Monoclinic ZnNTe3 from first principles

The starting structure is that of ZnPS3 (C2/m), with P replaced by N and S replaced by Te.

Structure relaxed by PBE+D3(BJ) in the program Quantum ESPRESSO.

Computing times, on virtual CPUs of a shared server
Method | k-points | One run
PBE+D3(BJ) (Quantum ESPRESSO) | 6×6×5 | 1.8 min on 8 CPUs
One run is the wall time to compute the 10-atom cell from scratch, at fixed geometry with those k-points, plus any analysis of its bands, orbitals and charges, which differs between methods.

A machine-learned potential finds that this structure, once disturbed, distorts and gains at least 53 meV per atom. The density of states is a broadened average over interpolated bands, and can be 20% or more from the value at the Fermi level itself.

Formation energy (eV/atom): PBE+D3(BJ) gives 0.409
Volume per atom (Å³): PBE+D3(BJ) gives 23.51
Density of states at E_F (states/eV per atom): PBE+D3(BJ) gives 0.51

It has no band gap in PBE+D3(BJ), and the states at the Fermi level are mainly Te p. In VASP, PBE+D3(BJ) gives a formation energy of 0.354 eV/atom.

In PBE+D3(BJ) it is unstable against its elements.

data_ZnNTe3
_symmetry_space_group_name_H-M 'C2/m'
_symmetry_Int_Tables_number 12
_cell_length_a 6.371
_cell_length_b 10.864
_cell_length_c 7.21
_cell_angle_alpha 90
_cell_angle_beta 109.54
_cell_angle_gamma 90
loop_
_atom_site_label
_atom_site_fract_x
_atom_site_fract_y
_atom_site_fract_z
N1 0.0826 0 0.1978
Zn1 0 0.3355 0
Te1 0.2677 0.164 0.2678
Te2 0.2137 0 0.732